Relaxed structures: Zr2Ti2VN5

Films of Zr2Ti2VN5 with (010) faces were cut to different thicknesses. Each has the bulk's composition, and bare surfaces. Indices refer to the conventional cell of the ordered crystal (Imm2). The in-plane lattice was held at the bulk's, and all atoms relaxed.

The (010) surface of Zr2Ti2VN5 (Imm2), 4.4 Å film, spin-polarized, relaxed in PBEsol:
20
Lattice="15.2929 0 0 0 3.0649 0 0 0 15.1806" pbc="T T F"
N 3.028 0 6.24
N 6.314 0 6.275
Zr 4.679 1.532 6.29
Zr 1.383 1.532 6.378
N 15.057 0 6.474
N 9.253 0 6.684
N 12.219 0 6.749
Ti 7.695 1.532 6.654
Ti 10.764 1.532 6.874
V 13.719 1.532 6.873
Ti 3.118 0 8.306
V 6.073 0 8.308
N 4.572 1.532 8.432
Ti 0.049 0 8.526
N 1.606 1.532 8.497
N 7.41 1.532 8.706
Zr 9.03 0 8.803
Zr 12.326 0 8.89
N 10.675 1.532 8.941
N 13.96 1.532 8.905

The (010) surface of Zr2Ti2VN5 (Imm2), 6.5 Å film, spin-polarized, relaxed in PBEsol:
30
Lattice="15.2929 0 0 0 3.0649 0 0 0 17.3613" pbc="T T F"
N 3.042 0 6.417
N 9.232 0 6.429
N 12.247 0 6.424
N 6.256 0 6.468
N 15.112 0 6.491
Zr 1.441 1.532 6.575
Zr 4.653 1.532 6.611
Ti 10.739 1.532 6.636
Ti 7.674 1.532 6.685
V 13.699 1.532 6.772
Ti 0.007 0 8.681
Ti 3.004 0 8.681
V 6.202 0 8.681
Zr 9.142 0 8.681
Zr 12.264 0 8.681
N 1.507 1.532 8.681
N 4.605 1.532 8.681
N 7.55 1.532 8.681
N 10.707 1.532 8.681
N 13.86 1.532 8.681
V 13.699 1.532 10.589
Ti 7.674 1.532 10.677
Ti 10.739 1.532 10.725
Zr 1.441 1.532 10.787
Zr 4.653 1.532 10.75
N 3.042 0 10.944
N 6.256 0 10.893
N 9.232 0 10.932
N 12.247 0 10.937
N 15.112 0 10.87
